Computed properties of BeCu2 (I4/mmm)

BeCu2 was derived from BeAu2 (I4/mmm) by replacing Au by Cu.

VASP relaxed the cell in PBEsol, with PBE PAW potentials (Be, Cu), a 500 eV cutoff, Gaussian smearing of 0.1 eV. A copy was also relaxed with the machine-learned potential PET-OMAD-S.

Computing times, on virtual CPUs of a shared Intel Xeon server
Method | k-points | One run
PBEsol (VASP) | 12×12×12 | 35 s on 1 CPU
r2SCAN+D3(BJ) (VASP) | 12×12×12 | 2.2 min on 1 CPU
PET-OMAD-S | n/a | under 1 s on 1 CPU
One run is the wall time to compute the 3-atom cell from scratch, at fixed geometry with those k-points, plus any analysis of its bands, orbitals and charges, which differs between methods.

The thermal expansion is from quasi-harmonic theory to first order, for the perfect crystal. Against 85 measured crystals, PBEsol's mean coefficient was typically 8% off in insulators and 12% in metals, mostly too low, and one time in ten a quarter off or more. The phonons were computed in supercells, with k-meshes of their own and a smearing of 0.3 eV. The learned potential's expansion is only a rough guide: typically 10% off PBEsol's, and at times a third or more. A metal's electrons add a small part, which the learned potential leaves out. The heat capacity is that of harmonic phonons and any free electrons at the static lattice, with the work of expansion. Against 97 measured crystals, PBEsol's heat capacity was typically 1.5% off, and one time in ten 5% or more.

data_BeCu2
_symmetry_space_group_name_H-M 'I4/mmm'
_symmetry_Int_Tables_number 139
_cell_length_a 2.671
_cell_length_b 2.671
_cell_length_c 8.484
_cell_angle_alpha 90
_cell_angle_beta 90
_cell_angle_gamma 90
loop_
_atom_site_label
_atom_site_fract_x
_atom_site_fract_y
_atom_site_fract_z
Be1 0 0 0
Cu1 0 0 0.3472

At 0 K, PBEsol finds no imaginary vibration at the zone centre.

Method | Formation energy (eV/atom) | Volume per atom (Å³) | Mean linear thermal expansion coefficient at 300 K (10⁻⁶/K) | Heat capacity at constant pressure at 300 K (J/(K·mol of atoms))
PBEsol | −0.083 | 10.08 | 14.1 | 22.2
PET-OMAD-S | n/a | 10.08 | 15.4 | 22.2

It has no band gap in PBEsol, and the states at the Fermi level are mainly Cu d and Cu p.